AgNiAsBr (R3m)

AgNiAsBr was derived from AgNiAsCl (R3m; itself made from AgNiSe2 by substitution) by replacing Cl by Br.

How was it computed?
We optimised the atoms and lattice with plane-wave PBE in VASP, keeping the symmetry. For comparison we relaxed it with the machine-learned potential PET-OMat-S.

Computing times, on virtual CPUs of a shared server
Method | k-points | One run
PBE (VASP) | 12×12×12 | 2.5 min on 1 CPU
PET-OMat-S | n/a | under 1 s on 1 CPU
One run is the wall time to compute the 4-atom cell from scratch, at fixed geometry with those k-points, plus any analysis of its bands, orbitals and charges, which differs between methods.

A machine-learned potential finds that this structure, once disturbed, distorts and gains at least 5 meV per atom. The density of states is a broadened average over interpolated bands, and can be 20% or more from the value at the Fermi level itself. The properties listed below are for a state with no moment on Ni. The formation energy's elemental references include the Br2 molecule. The Fermi velocity is from interpolated bands, which at times puts it 10 to 20% too low.

What does the calculation predict?
Formation energy (eV/atom): PBE gives −0.078, PET-OMat-S gives −0.094
Volume per atom (Å³): PBE gives 20.25, PET-OMat-S gives 20.16
Bulk modulus (GPa): PET-OMat-S gives 55
Density of states at E_F (states/eV per atom): PBE gives 0.66
Mean Fermi velocity (10⁵ m/s): PBE gives 3.2

It has no band gap in PBE.

What is known of its stability?
At 0 K, PET-OMat-S finds it unstable, with imaginary vibration in a supercell of 16 atoms (down to 32i cm⁻¹).

Where are the atoms?
Trigonal, R3m (No. 160, hexagonal axes), with a = 3.578 Å, c = 21.928 Å
Br 3a (0, 0, 0.7329)
Ni 3a (0, 0, 0.9950)
As 3a (0, 0, 0.2718)
Ag 3a (0, 0, 0.8563)